Relaxed structures: CoNiSi2

Films of CoNiSi2 were cut with (010) or (110) faces. Each has the bulk's composition, and bare surfaces. Indices refer to the conventional cell of the ordered crystal (Pmc21). The in-plane lattice was held at the bulk's, and all atoms relaxed.

The (110) surface of CoNiSi2 (Pmc21), 11.0 Å film, relaxed in PBE (VASP):
32
Lattice="5.2388 0 0 0 6.6134 0 0 0 23.1011" pbc="T T F"
Si 3.562 3.118 6.762
Si 4.29 6.534 6.75
Ni 2.624 5.133 7.32
Co 0.019 1.828 7.364
Ni 5.17 4.545 7.538
Co 2.686 1.23 7.62
Si 1.614 3.179 8.24
Si 1.004 6.492 8.22
Si 4.273 1.313 9.302
Si 3.581 4.583 9.33
Co 0.029 3.247 9.997
Ni 2.593 6.557 10.035
Co 2.643 2.67 10.263
Ni 5.23 5.976 10.315
Si 0.962 1.361 11.031
Si 1.632 4.567 11.092
Si 4.251 2.876 12.009
Si 3.581 6.082 12.07
Ni 2.61 1.468 12.786
Co 0.023 4.773 12.839
Ni 5.212 0.886 13.066
Co 2.648 4.196 13.104
Si 0.961 2.86 13.771
Si 1.654 6.13 13.799
Si 3.624 0.951 14.881
Si 4.234 4.264 14.861
Co 0.067 6.213 15.481
Ni 2.55 2.898 15.563
Co 2.639 5.615 15.737
Ni 0.005 2.31 15.782
Si 0.943 4.325 16.339
Si 1.671 0.909 16.351
